Crystal record: Bi3SbSeTe5 (Imm2)

This crystal was modelled from Sb4SeTe5 (Imm2; itself made from Sb2Te3 by substitution) by replacing 75% of the Sb by Bi in an ordered pattern.

Method
We optimised the atoms and lattice with plane-wave r2SCAN in VASP, keeping the symmetry. For comparison we relaxed it with PBEsol (VASP) and the machine-learned potential SevenNet-0.

Computing times, on virtual CPUs of a shared Intel Xeon server
Method | k-points | One run
r2SCAN (VASP) | 7×7×7 | 4.2 min on 8 CPUs
PBEsol (VASP) | 7×7×7 | 2.8 min on 4 CPUs
OFR2 (VASP) | 7×7×7 | 4 min on 4 CPUs
SevenNet-0 | n/a | under 1 s on 1 CPU
One run is the wall time to compute the 10-atom cell from scratch, at fixed geometry with those k-points, plus any analysis of its bands, orbitals and charges, which differs between methods.

A machine-learned potential finds that this structure, once disturbed, distorts and gains at least 93 meV per atom. The density of states is a broadened average over interpolated bands, and can be 20% or more from the value at the Fermi level itself.

Properties
Property | Method and value
Formation energy (eV/atom) | r2SCAN gives −0.044, PBEsol gives −0.067, SevenNet-0 gives −0.107
Volume per atom (Å³) | r2SCAN gives 32.80, PBEsol gives 31.12, SevenNet-0 gives 33.23
Density of states within 0.4 eV of E_F (states/eV per atom) | r2SCAN gives 0.55, PBEsol gives 0.60

It has no band gap in r2SCAN, and the states at the Fermi level are mainly Bi p and Te p.

Stability
At 0 K, SevenNet-0 finds it unstable, with imaginary vibration at the zone centre (down to 69i cm⁻¹).

Structure
The crystal is orthorhombic (Imm2). Its primitive cell in extended XYZ format, in Å:
10
Lattice="-4.3572 0 0 0 6.404 0 2.1786 -3.202 -11.7538" pbc="T T T"
Se -2.179 3.202 -4.494
Bi 0 3.202 -2.504
Bi -2.179 0 -9.405
Bi 0 3.202 -6.984
Sb -2.179 0 -4.568
Te -2.179 3.202 -9.12
Te 0 0 -2.537
Te 0 0 -7.211
Te -2.179 3.202 -0.142
Te -2.179 0 -0.05